Crystal record: AuCuInGaTe2Se2 (P1)

AuCuInGaTe2Se2 was built from AgCuInGaTe4 (I-4) by replacing Ag by Au, then replacing 50% of the Te by Se in an ordered pattern.

Method
Structure relaxed by PBEsol in a DFT program. Relaxed separately: the hybrid HSE06 and the machine-learned potential PET-OMat-S.

Computing times, on virtual CPUs of a shared AMD EPYC server
Method | k-points | One run
PBEsol | 6×6×6 | 3.6 min on 1 CPU
r2SCAN | 6×6×6 | 2.3 min on 1 CPU
PBE0 | 3×3×3 | 2.9 min on 1 CPU
HSE06 | 3×3×3 | 3.3 min on 1 CPU
PET-OMat-S | n/a | under 1 s on 1 CPU
One run is the wall time to compute the 8-atom cell from scratch, at fixed geometry with those k-points, plus any analysis of its bands, orbitals and charges, which differs between methods. Semilocal runs correct the energies, forces and stresses of PBE0 and HSE06 for a coarse k-mesh, and a single run's time leaves them out.

Spin-orbit coupling is left out of the properties listed below, though the crystal holds Te. The HSE06 k-mesh is coarse, which can put its gap about 0.1 eV off. A review of the runs doubts the band gap from r2SCAN, HSE06 and PBE0, as this method may have relaxed the cell to another structure than the given one.

Structure
The crystal is triclinic (P1). Its primitive cell in POSCAR format:
AuCuInGaTe2Se2
1.0
-3.0334 2.9964 5.943
2.9672 -3.0021 5.9124
3.0345 3.0032 -5.9459
Cu Ga Au In Te Se
1 1 1 1 2 2
Direct
0.2457 0.7811 0.5265
0.5203 0.4949 0.0161
0.9906 0.9938 0.9823
0.7452 0.228 0.4735
0.1513 0.6342 0.0393
0.3617 0.4041 0.5136
0.6041 0.1147 0.9658
0.881 0.8492 0.4829

Stability
At 0 K, PBEsol finds no imaginary vibration at the zone centre. Its PBEsol energy of mixing from AuCuInGaTe4 and AuCuInGaSe4 in the I-4 structure is +8 meV/atom.

Properties
Property | Method and value
Band gap (eV) | PBEsol gives 0.00, HSE06 gives 0.70
Formation energy (eV/atom) | PBEsol gives −0.269, HSE06 gives −0.435, PET-OMat-S gives −0.317
Volume per atom (Å³) | PBEsol gives 26.68, HSE06 gives 27.42, PET-OMat-S gives 28.19
Bulk modulus (GPa) | PBEsol gives 58, PET-OMat-S gives 48
Harmonic-mean electron mass (m_e) | HSE06 gives 0.069
Harmonic-mean hole mass (m_e) | HSE06 gives 0.16

It has no band gap in PBEsol.